Magnetic moments of Lu2V2O7 (Fd-3m)

The starting structure is Materials Project mp-20406. With the Lu_3 pseudopotential, Lu's bonds to O and F come out up to about 1% shorter than in all-electron runs with the same functional, and volumes up to 4% smaller.

Method
VASP relaxed the atoms and the lattice in PBE+U, with PBE PAW potentials (O, V_pv, Lu_3), a 520 eV cutoff, Gaussian smearing of 0.05 eV, U = 3.25 eV on V d and 4×4×4 k-points along the computed cell's own vectors. r2SCAN was run once at that geometry, with no U, from the same starting spins. The spins are collinear and spin–orbit coupling is left out, so no moment has an orbital part. An atom's moment is the part within a sphere round it, so the atoms' moments needn't add up to the cell's. In a test, such moments on V to Ni lay typically 0.2 to 0.4 μB from measured ordered moments. In a test, a search of spin orders like the one below ended with antiparallel spins for three in four known antiferromagnets, and with parallel ones for seven in eight ferromagnets.

Computing times, on virtual CPUs of a shared server
Method | k-points | Work | Runs | Total CPU time
PBE+U (VASP) | 4×4×4 | 1 cell of 22 atoms, relaxed | 4 | 73 min
r2SCAN (VASP) | 4×4×4 | 1 cell of 22 atoms, fixed geometry | 1 | 24 min
A total includes any relaxation, mostly from another method's geometry, and further runs for band edges, spin states, other properties or references, whose cells and meshes can differ.

The PBE+U formation energy is against the pure elements, each relaxed by the same method but with no U on V. It includes the fitted corrections of Wang et al. (2021) that the Materials Project uses: −0.687 eV for each O and −1.700 eV for each V. In a test on known compounds, such values lay typically 0.05 eV per atom from measured enthalpies, and over 0.18 in one case of ten. It doesn't show whether the crystal is stable against other compounds.

Structure
The crystal is cubic (Fd-3m). Its 22-atom cell in POSCAR format:
Lu2V2O7
1.0
0 4.99 4.99
4.99 0 4.99
4.99 4.99 0
O V Lu
14 4 4
Direct
0.25 0.25 0.25
0 0 0
0.2904 0.7096 0.7096
0.5404 0.9596 0.9596
0.7096 0.7096 0.2904
0.2904 0.7096 0.2904
0.7096 0.2904 0.7096
0.2904 0.2904 0.7096
0.7096 0.2904 0.2904
0.5404 0.5404 0.9596
0.9596 0.9596 0.5404
0.5404 0.9596 0.5404
0.9596 0.5404 0.9596
0.9596 0.5404 0.5404
0.625 0.625 0.625
0.125 0.625 0.625
0.625 0.625 0.125
0.625 0.125 0.625
0.125 0.125 0.125
0.625 0.125 0.125
0.125 0.125 0.625
0.125 0.625 0.125

Spin moments in μB, in the same order of atoms:
PBE+U: 0.00 0.00 −0.02 −0.02 −0.02 −0.02 −0.02 −0.02 −0.02 −0.02 −0.02 −0.02 −0.02 −0.02 1.03 1.03 1.03 1.03 0.01 0.01 0.01 0.01
r2SCAN: 0.00 0.00 −0.03 −0.03 −0.03 −0.03 −0.03 −0.03 −0.03 −0.03 −0.03 −0.03 −0.03 −0.03 1.02 1.02 1.02 1.02 0.01 0.01 0.01 0.01

Results
Net spin moment of the 22-atom cell: PBE+U gives 4.00 μB, r2SCAN gives 4.00 μB
Formation energy: PBE+U gives −3.266 eV/atom
Volume: PBE+U gives 11.30 Å³ per atom

In PBE+U the state given has parallel spins, and a gap at the computed k-points. Its spins started with sizes of 3 μB on V. The crystal was first relaxed from a start with parallel spins, and two other patterns of signs were then tried at that geometry. The first state is the one given. The nearest other had antiparallel spins that don't cancel, with a net moment of 2.00 μB for this cell, and lay 8 meV per atom of V above it. So small a difference leaves the true order open. The relaxation kept the symmetry of the atoms and their starting spins. Any distortions of under 0.02 Å were then averaged out.

Experiment
The measured lattice constant a is 9.9368 Å (Knoke et al., 2006; one of 2 reports), while PBE+U gives 9.980 Å. The measured ordered moment of V is 0.95 μB at 5 K (Knoke et al., 2006; it includes the orbital moment), while PBE+U gives 1.03 μB.